Relaxed structures: ScIn3O6

Biaxial strain was applied to ScIn3O6 in the (0001) plane. Positive strain is tensile. The atoms and the rest of the lattice relaxed, so that the only stress is the imposed one.

ScIn3O6 (R3), -1.5% biaxial strain in the (0001) plane, relaxed in PBEsol (VASP):
{"group": "R3", "cell": {"a": 5.382, "c": 14.741}, "sites": [["In", "3a", 0, 0, 0.1434], ["In", "3a", 0, 0, 0.355], ["In", "3a", 0, 0, 0.6428], ["O", "9b", 0.0372, 0.3579, 0.9166], ["O", "9b", 0.0427, 0.6712, 0.4183], ["Sc", "3a", 0, 0, 0.854]]}

ScIn3O6 (R3), +1.5% biaxial strain in the (0001) plane, relaxed in PBEsol (VASP):
{"group": "R3", "cell": {"a": 5.546, "c": 14.278}, "sites": [["In", "3a", 0, 0, 0.3599], ["In", "3a", 0, 0, 0.6426], ["In", "3a", 0, 0, 0.859], ["O", "9b", 0.0041, 0.71, 0.2481], ["O", "9b", 0.0116, 0.3074, 0.7501], ["Sc", "3a", 0, 0, 0.144]]}

ScIn3O6 (R3), +3% biaxial strain in the (0001) plane, relaxed in PBEsol (VASP):
{"group": "R3", "cell": {"a": 5.628, "c": 14.065}, "sites": [["In", "3a", 0, 0, 0.14], ["In", "3a", 0, 0, 0.3584], ["In", "3a", 0, 0, 0.6389], ["O", "9b", 0.0374, 0.3597, 0.9166], ["O", "9b", 0.0434, 0.6706, 0.4187], ["Sc", "3a", 0, 0, 0.8569]]}

ScIn3O6 (R3), +3% biaxial strain in the (0001) plane, other dimensions held, relaxed in PBEsol (VASP):
{"group": "R3", "cell": {"a": 5.628, "c": 14.504}, "sites": [["In", "3a", 0, 0, 0.1418], ["In", "3a", 0, 0, 0.3567], ["In", "3a", 0, 0, 0.6409], ["O", "9b", 0.037, 0.359, 0.9165], ["O", "9b", 0.043, 0.6707, 0.4186], ["Sc", "3a", 0, 0, 0.8554]]}
